Monoclinic K4NiPdTe4 from first principles

This crystal was built from K2PdTe2 (Immm) by replacing 50% of the Pd by Ni in an ordered pattern.

Method
r2SCAN: meta-GGA DFT (VASP), gave the structure
HSE06: hybrid DFT (VASP), at the r2SCAN geometry
PBEsol: plane-wave DFT (VASP), relaxed for itself

Computing times, on virtual CPUs of a shared AMD EPYC server
Method | k-points | One run
r2SCAN (VASP) | 5×5×4 | 3.7 min on 12 CPUs
PBEsol (VASP) | 5×5×4 | 3.9 min on 2 CPUs
r2SCAN (VASP, second run) | 5×5×4 | 8.4 min on 4 CPUs
mTASK (VASP) | 5×5×4 | 45 min on 4 CPUs
HSE06 (VASP) | 3×3×2 | 5.8 min on 16 CPUs
HSE12 (VASP) | 3×3×2 | 6.5 min on 16 CPUs
One run is the wall time to compute the 10-atom cell from scratch, at fixed geometry with those k-points, plus any analysis of its bands, orbitals and charges, which differs between methods. Semilocal runs correct the energies, forces and stresses of HSE06 (VASP) and HSE12 (VASP) for a coarse k-mesh, and a single run's time leaves them out.

The properties listed below are for a state with no moment on Ni. Spin-orbit coupling is left out of the properties listed below, though the crystal holds Te. The HSE06 k-mesh is coarse, which can put its gap about 0.05 eV off.

Structure
The crystal is monoclinic (C2/m). Its primitive cell in POSCAR format:
K4NiPdTe4
1.0
-1.9659 3.9548 -5.1498
-1.9659 -3.9548 -5.1498
-7.8738 0 0.0038
K Ni Pd Te
4 1 1 4
Direct
0.6961 0.6961 0.1516
0.7037 0.7037 0.6497
0.3039 0.3039 0.3484
0.2963 0.2963 0.8503
0 0 0.75
0 0 0.25
0.2125 0.7816 0.9913
0.2184 0.7875 0.5087
0.7816 0.2125 0.9913
0.7875 0.2184 0.5087

Properties
Band gap (eV): r2SCAN gives 0.61, HSE06 gives 0.92, PBEsol gives 0.34
Formation energy (eV/atom): r2SCAN gives −0.876, PBEsol gives −0.711
Volume per atom (Å³): r2SCAN gives 32.08, PBEsol gives 31.09
Bulk modulus (GPa): r2SCAN gives 25, PBEsol gives 25
Harmonic-mean electron mass (m_e): r2SCAN gives 0.425, HSE06 gives 0.366, PBEsol gives 0.391

In r2SCAN the gap is indirect; the conduction edge is mainly Pd d and Te p. Local-orbital LDA in the program SIESTA disagrees on the band gap, giving 0.00 eV.

Stability
At 0 K, PBEsol finds no imaginary vibration at the zone centre.